Relaxed structures: Ga4AlP5

Biaxial strain was applied to Ga4AlP5 in the (001) plane. Positive strain is tensile. Indices refer to the conventional cell of the ordered crystal (Cm). On the cubic axes of the simpler crystal in which Al and Ga aren't told apart, (001) is of the type {311}. The atoms and the rest of the lattice relaxed, so that the only stress is the imposed one.

Ga4AlP5 (Cm), -1% biaxial strain in the (001) plane, relaxed in PBE (VASP):
{"group": "Cm", "cell": {"a": 12.781, "b": 3.855, "c": 9.541, "beta": 118.88}, "sites": [["Al", "2a", 0.3004, 0.5, 0.2], ["Ga", "2a", 0, 0, 0.9997], ["Ga", "2a", 0.1001, 0.5, 0.3997], ["Ga", "2a", 0.2002, 0, 0.7995], ["Ga", "2a", 0.4002, 0, 0.6], ["P", "2a", 0.1002, 0.5, 0.1502], ["P", "2a", 0.1998, 0, 0.5501], ["P", "2a", 0.2997, 0.5, 0.9505], ["P", "2a", 0.3995, 0, 0.3499], ["P", "2a", 0.4999, 0.5, 0.7503]]}

Ga4AlP5 (Cm), +1% biaxial strain in the (001) plane, relaxed in PBE (VASP):
{"group": "Cm", "cell": {"a": 13.039, "b": 3.933, "c": 9.53, "beta": 120.17}, "sites": [["Al", "2a", 0.3, 0.5, 0.2005], ["Ga", "2a", 0.0998, 0.5, 0.4002], ["Ga", "2a", 0.2, 0, 0.8002], ["Ga", "2a", 0.3998, 0, 0.6002], ["Ga", "2a", 0.4998, 0.5, 0.0002], ["P", "2a", 0.0001, 0, 0.7498], ["P", "2a", 0.1006, 0.5, 0.1499], ["P", "2a", 0.2001, 0, 0.5498], ["P", "2a", 0.3002, 0.5, 0.9504], ["P", "2a", 0.3996, 0, 0.3489]]}

Ga4AlP5 (Cm), +2% biaxial strain in the (001) plane, relaxed in PBE (VASP):
{"group": "Cm", "cell": {"a": 13.168, "b": 3.972, "c": 9.529, "beta": 120.81}, "sites": [["Al", "2a", 0.2999, 0.5, 0.2007], ["Ga", "2a", 0.0996, 0.5, 0.4003], ["Ga", "2a", 0.1999, 0, 0.8005], ["Ga", "2a", 0.3997, 0, 0.6003], ["Ga", "2a", 0.4998, 0.5, 0.0004], ["P", "2a", 0.0002, 0, 0.7496], ["P", "2a", 0.1008, 0.5, 0.1498], ["P", "2a", 0.2001, 0, 0.5496], ["P", "2a", 0.3005, 0.5, 0.9504], ["P", "2a", 0.3996, 0, 0.3485]]}

Ga4AlP5 (Cm), +2% biaxial strain in the (001) plane, other dimensions held, relaxed in PBE (VASP):
{"group": "Cm", "cell": {"a": 13.168, "b": 3.972, "c": 9.58, "beta": 120.01}, "sites": [["Al", "2a", 0.3, 0.5, 0.2007], ["Ga", "2a", 0.0997, 0.5, 0.4003], ["Ga", "2a", 0.2, 0, 0.8004], ["Ga", "2a", 0.3998, 0, 0.6003], ["Ga", "2a", 0.4998, 0.5, 0.0004], ["P", "2a", 0.0001, 0, 0.7496], ["P", "2a", 0.1007, 0.5, 0.1497], ["P", "2a", 0.2001, 0, 0.5496], ["P", "2a", 0.3003, 0.5, 0.9504], ["P", "2a", 0.3995, 0, 0.3486]]}
